Computed properties of In2Al2PBi3 (R3m)

This crystal was derived from In2Al2PSb3 (R3m; itself made from InSb by substitution) by replacing Sb by Bi.

Our DFT code relaxed the cell in r2SCAN, with our DFT code's soft PAW datasets, plane waves to 500 eV, Gaussian smearing of 0.1 eV. A copy was also relaxed with PBEsol (our DFT code), the machine-learned potential PET-OMAD-S and GAM (VASP).

Computing times, on virtual CPUs of a shared AMD EPYC server
Method | k-points | One run
r2SCAN (our DFT code) | 10×10×10 | 2.3 min on 2 CPUs
PBEsol (our DFT code) | 10×10×10 | 2.5 min on 1 CPU
GAM (VASP) | 10×10×10 | not given
r2SCAN+D3(BJ) (our DFT code) | 10×10×10 | 2.2 min on 1 CPU
HSE06 (our DFT code) | 10×10×10 | 2.1 min on 16 CPUs
HISS (our DFT code) | 6×6×6 | 52 s on 8 CPUs
PET-OMAD-S | n/a | under 1 s on 1 CPU
One run is the wall time to compute the 8-atom cell from scratch, at fixed geometry with those k-points, plus any analysis of its bands, orbitals and charges, which differs between methods.

The formation energy's elemental references include orthorhombic P. GAM is a nonseparable gradient functional of the Minnesota family, made for molecules, including those with transition metals. The density of states is a broadened average over interpolated bands, and can be 20% or more from the value at the Fermi level itself.

The crystal is trigonal (R3m). Its primitive cell in extended XYZ format, in Å:
8
Lattice="-4.4706 0 0 2.2353 -3.8716 0 2.2353 1.2905 14.7755" pbc="T T T"
Al 2.235 -1.291 7.765
Al 0 0 10.713
P 2.235 -1.291 10.139
In 0 -2.581 14.626
In 0 -2.581 3.924
Bi 0 0 2.739
Bi 0 -2.581 6.817
Bi 0 0 13.46

Property | r2SCAN | PBEsol | PET-OMAD-S | GAM
Formation energy (eV/atom) | −0.069 | 0.050 | 0.047 | 0.389
Volume per atom (Å³) | 31.97 | 31.54 | 31.37 | 35.05
Bulk modulus (GPa) | n/a | 44 | 42 | n/a
Density of states at E_F (states/eV per atom) | 0.08 | 0.13 | n/a | 0.15
Shear modulus (GPa) | n/a | 18 | 15 | n/a
Debye temperature from elasticity (K) | n/a | 179 | 165 | n/a
Highest phonon at Γ (cm⁻¹) | n/a | 397 | 393 | n/a

It has no band gap in r2SCAN. It has none in HSE06 either.

At 0 K, PBEsol finds no imaginary vibration at the zone centre, though PET-OMAD-S finds a vibration that is very soft or unstable.